Relaxed structures: Si3N4

Biaxial strain was applied to Si3N4 in the (0001) plane. Positive strain is tensile. The atoms and the rest of the lattice relaxed, so that the only stress is the imposed one.

Si3N4 (P63/m), -1% biaxial strain in the (0001) plane, relaxed in PBE (VASP):
{"group": "P6_3/m", "cell": {"a": 7.584, "c": 2.938}, "sites": [["N", "2d", "1/3", "2/3", 0.75], ["N", "6h", 0.0307, 0.3297, 0.25], ["Si", "6h", 0.1736, 0.4056, 0.75]]}

Si3N4 (P63/m), +1% biaxial strain in the (0001) plane, relaxed in PBE (VASP):
{"group": "P6_3/m", "cell": {"a": 7.737, "c": 2.914}, "sites": [["N", "2d", "1/3", "2/3", 0.75], ["N", "6h", 0.031, 0.3302, 0.25], ["Si", "6h", 0.1763, 0.4065, 0.75]]}

Si3N4 (P63/m), +2% biaxial strain in the (0001) plane, relaxed in PBE (VASP):
{"group": "P6_3/m", "cell": {"a": 7.814, "c": 2.905}, "sites": [["N", "2d", "1/3", "2/3", 0.75], ["N", "6h", 0.0311, 0.3304, 0.25], ["Si", "6h", 0.1774, 0.4069, 0.75]]}

Si3N4 (P63/m), +2% biaxial strain in the (0001) plane, other dimensions held, relaxed in PBE (VASP):
{"group": "P6_3/m", "cell": {"a": 7.814, "c": 2.925}, "sites": [["N", "2d", "1/3", "2/3", 0.75], ["N", "6h", 0.0318, 0.3305, 0.25], ["Si", "6h", 0.1775, 0.4066, 0.75]]}
